Crystal record: LaLuCu2O2Te2 (P4mm)

LaLuCu2O2Te2 was built from LaYCu2O2Te2 (P4mm) by replacing Y by Lu.

VASP relaxed the cell in r2SCAN, with PBE PAW potentials (O, Cu, Te, La, Lu), a 520 eV cutoff, Gaussian smearing of 0.1 eV. That geometry also served for the hybrid HSE06 (VASP). A copy was also relaxed with PBEsol (VASP) and the machine-learned potential MACE-MPA-0.

Computing times, on virtual CPUs of a shared Intel Xeon server
Method | k-points | One run
r2SCAN (VASP) | 10×10×4 | 3.6 min on 8 CPUs
PBEsol (VASP) | 10×10×4 | 3.3 min on 4 CPUs
HLE17 (VASP) | 10×10×4 | 64 min on 2 CPUs
HSE06 (VASP) | 6×6×3 | 39 min on 16 CPUs
MACE-MPA-0 | n/a | under 1 s on 1 CPU
One run is the wall time to compute the 8-atom cell from scratch, at fixed geometry with those k-points, plus any analysis of its bands, orbitals and charges, which differs between methods.

Spin-orbit coupling is left out of the properties listed below, though the crystal holds Te.

The crystal is tetragonal, P4mm (No. 99), with a = 4.045 Å, c = 9.419 Å. Its sites are O 2c (0, 1/2, 0.137); Cu 2c (0, 1/2, 0.622); Lu 1b (1/2, 1/2, 0.240); Te 1a (0, 0, 0.440), 1b (1/2, 1/2, 0.802); La 1a (0, 0, 0.003). La has 4 O at 2.38 Å; Lu has 4 O at 2.25 Å.

Band gap (eV): r2SCAN gives 1.46, HSE06 gives 1.97, PBEsol gives 1.17
Formation energy (eV/atom): r2SCAN gives −2.023, PBEsol gives −1.850, MACE-MPA-0 gives −1.901
Volume per atom (Å³): r2SCAN gives 19.26, PBEsol gives 18.59, MACE-MPA-0 gives 19.59
Bulk modulus (GPa): MACE-MPA-0 gives 70
Harmonic-mean electron mass (m_e): r2SCAN gives 1.454
Harmonic-mean hole mass (m_e): r2SCAN gives 0.43

In r2SCAN the valence edge is mainly Te p and Cu d; the conduction edge is mainly Lu d and Cu d. r2SCAN in the program GPAW has no result, as it didn't converge within the allowed steps.

At 0 K, MACE-MPA-0 finds no imaginary vibration in a supercell of 32 atoms.